Trigonal LaAuS2 from first principles

The starting structure is a calculated one from the Alexandria database (agm002780280).

We optimised the atoms and lattice with plane-wave r2SCAN in VASP, keeping the symmetry. We then ran the hybrid HSE06 (VASP) on the result. For comparison we relaxed it with PBEsol (VASP) and the machine-learned potential PET-MAD-S 1.6.

Computing times, on virtual CPUs of a shared Intel Xeon server
Method | k-points | One run
r2SCAN (VASP) | 8×8×8 | 5.2 min on 1 CPU
PBEsol (VASP) | 8×8×8 | 71 s on 1 CPU
SCAN (VASP) | 8×8×8 | 5.3 min on 1 CPU
HSE12 (VASP) | 4×4×4 | 2.3 min on 6 CPUs
HSE06 (VASP) | 4×4×4 | 2.8 min on 6 CPUs
PET-MAD-S 1.6 | n/a | under 1 s on 1 CPU
One run is the wall time to compute the 4-atom cell from scratch, at fixed geometry with those k-points, plus any analysis of its bands, orbitals and charges, which differs between methods. Semilocal runs correct the energies, forces and stresses of HSE06 (VASP) for a coarse k-mesh, and a single run's time leaves them out.

The formation energy's elemental references include the S8 molecule. The HSE06 k-mesh is coarse, which can put its gap about 0.1 eV off.

Trigonal, R-3m (No. 166, hexagonal axes), with a = 4.448 Å, c = 21.771 Å
S 6c (0, 0, 0.3953)
La 3a (0, 0, 0)
Au 3b (0, 0, 1/2)

La has 6 S at 2.90 Å.

At 0 K, PBEsol finds it unstable, with imaginary vibration at the zone centre (down to 28i cm⁻¹).

Property | Method and value
Band gap (eV) | r2SCAN gives 2.52, HSE06 gives 3.20, PBEsol gives 2.12
Formation energy (eV/atom) | r2SCAN gives −1.542, PBEsol gives −1.289, PET-MAD-S 1.6 gives −1.548
Volume per atom (Å³) | r2SCAN gives 31.09, PBEsol gives 30.24, PET-MAD-S 1.6 gives 31.01
Mean static permittivity | PBEsol gives 10.7
Harmonic-mean electron mass (m_e) | r2SCAN gives 0.777, HSE06 gives 0.667, PBEsol gives 0.725
Harmonic-mean hole mass (m_e) | r2SCAN gives 0.67, HSE06 gives 0.60, PBEsol gives 0.65
Mean electronic permittivity | PBEsol gives 5.73

In r2SCAN the gap is indirect; the valence edge is mainly S p and Au d; the conduction edge is mainly La d and La f. WC in the program GPAW has no result, as it didn't converge within the allowed steps.